Relaxed structures: TiSi

Biaxial strain was applied to TiSi in the (010) plane. Positive strain is tensile. The atoms and the rest of the lattice relaxed, so that the only stress is the imposed one.

TiSi (Pnma), -0.8% biaxial strain in the (010) plane, relaxed in PBEsol (VASP):
{"group": "Pnma", "cell": {"a": 6.4, "b": 3.643, "c": 4.924}, "sites": [["Si", "4c", 0.0438, 0.25, 0.6465], ["Ti", "4c", 0.1765, 0.25, 0.1305]]}

TiSi (Pnma), +0.8% biaxial strain in the (010) plane, relaxed in PBEsol (VASP):
{"group": "Pnma", "cell": {"a": 6.504, "b": 3.603, "c": 5.004}, "sites": [["Si", "4c", 0.0444, 0.25, 0.6463], ["Ti", "4c", 0.1758, 0.25, 0.1283]]}

TiSi (Pnma), +1.6% biaxial strain in the (010) plane, relaxed in PBEsol (VASP):
{"group": "Pnma", "cell": {"a": 6.555, "b": 3.582, "c": 5.044}, "sites": [["Si", "4c", 0.0447, 0.25, 0.6463], ["Ti", "4c", 0.1754, 0.25, 0.1272]]}

TiSi (Pnma), +1.6% biaxial strain in the (010) plane, other dimensions held, relaxed in PBEsol (VASP):
{"group": "Pnma", "cell": {"a": 6.555, "b": 3.623, "c": 5.044}, "sites": [["Si", "4c", 0.0445, 0.25, 0.6461], ["Ti", "4c", 0.1757, 0.25, 0.1281]]}
